Relaxed structures: Ba3Hf3Al2

Hydrostatic pressure was applied to Ba3Hf3Al2. The atoms and the lattice relaxed at each pressure.

Ba3Hf3Al2 (P-4m2), at 1.5 GPa, relaxed in PBEsol (VASP):
{"group": "P-4m2", "cell": {"a": 4.811, "c": 9.245}, "sites": [["Al", "1a", 0, 0, 0], ["Al", "1d", 0, 0, 0.5], ["Ba", "1b", 0.5, 0.5, 0], ["Ba", "2g", 0, 0.5, 0.2535], ["Hf", "1c", 0.5, 0.5, 0.5], ["Hf", "2g", 0, 0.5, 0.7045]]}

Ba3Hf3Al2 (P-4m2), at 3 GPa, relaxed in PBEsol (VASP):
{"group": "P-4m2", "cell": {"a": 4.763, "c": 9.131}, "sites": [["Al", "1a", 0, 0, 0], ["Al", "1d", 0, 0, 0.5], ["Ba", "1b", 0.5, 0.5, 0], ["Ba", "2g", 0, 0.5, 0.2533], ["Hf", "1c", 0.5, 0.5, 0.5], ["Hf", "2g", 0, 0.5, 0.7091]]}

Ba3Hf3Al2 (P-4m2), at 6 GPa, relaxed in PBEsol (VASP):
{"group": "P-4m2", "cell": {"a": 4.685, "c": 8.95}, "sites": [["Al", "1a", 0, 0, 0], ["Al", "1d", 0, 0, 0.5], ["Ba", "1b", 0.5, 0.5, 0], ["Ba", "2g", 0, 0.5, 0.2537], ["Hf", "1c", 0.5, 0.5, 0.5], ["Hf", "2g", 0, 0.5, 0.7156]]}
